Relaxed structures: CuGeOS

In CuGeOS, every Ge atom was replaced by Sn or Pb. Each began in the structure of CuGeOS, and the atoms and the lattice relaxed within its symmetry.

CuGeOS (P4/nmm), unstable to distortion according to a learned potential, relaxed in rev-vdW-DF2 (VASP):
{"group": "P4/nmm", "origin": 2, "cell": {"a": 3.453, "c": 12.022}, "sites": [["Cu", "2c", 0.25, 0.25, 0.585], ["Ge", "2c", 0.25, 0.25, 0.0917], ["O", "2a", 0.25, 0.75, 0], ["S", "2c", 0.25, 0.25, 0.3898]]}

CuSnOS (P4/nmm), unstable to distortion according to a learned potential, relaxed in rev-vdW-DF2 (VASP):
{"group": "P4/nmm", "origin": 2, "cell": {"a": 3.569, "c": 12.491}, "sites": [["Cu", "2c", 0.25, 0.25, 0.5818], ["O", "2a", 0.25, 0.75, 0], ["S", "2c", 0.25, 0.25, 0.3967], ["Sn", "2c", 0.25, 0.25, 0.1009]]}

CuPbOS (P4/nmm), unstable to distortion according to a learned potential, relaxed in rev-vdW-DF2 (VASP):
{"group": "P4/nmm", "origin": 2, "cell": {"a": 3.649, "c": 12.437}, "sites": [["Cu", "2c", 0.25, 0.25, 0.5814], ["O", "2a", 0.25, 0.75, 0], ["Pb", "2c", 0.25, 0.25, 0.1077], ["S", "2c", 0.25, 0.25, 0.397]]}

CuSnOS (P4/nmm), held on the lattice of CuGeOS, relaxed in r2SCAN+rVV10 (VASP):
{"group": "P4/nmm", "origin": 2, "cell": {"a": 3.416, "c": 12.153}, "sites": [["Cu", "2c", 0.25, 0.25, 0.5844], ["O", "2a", 0.25, 0.75, 0], ["S", "2c", 0.25, 0.25, 0.3931], ["Sn", "2c", 0.25, 0.25, 0.1052]]}

CuSnOS (P4/nmm), held on the lattice of CuGeOS, relaxed in rev-vdW-DF2 (VASP):
{"group": "P4/nmm", "origin": 2, "cell": {"a": 3.452, "c": 12.019}, "sites": [["Cu", "2c", 0.25, 0.25, 0.5858], ["O", "2a", 0.25, 0.75, 0], ["S", "2c", 0.25, 0.25, 0.3917], ["Sn", "2c", 0.25, 0.25, 0.1073]]}
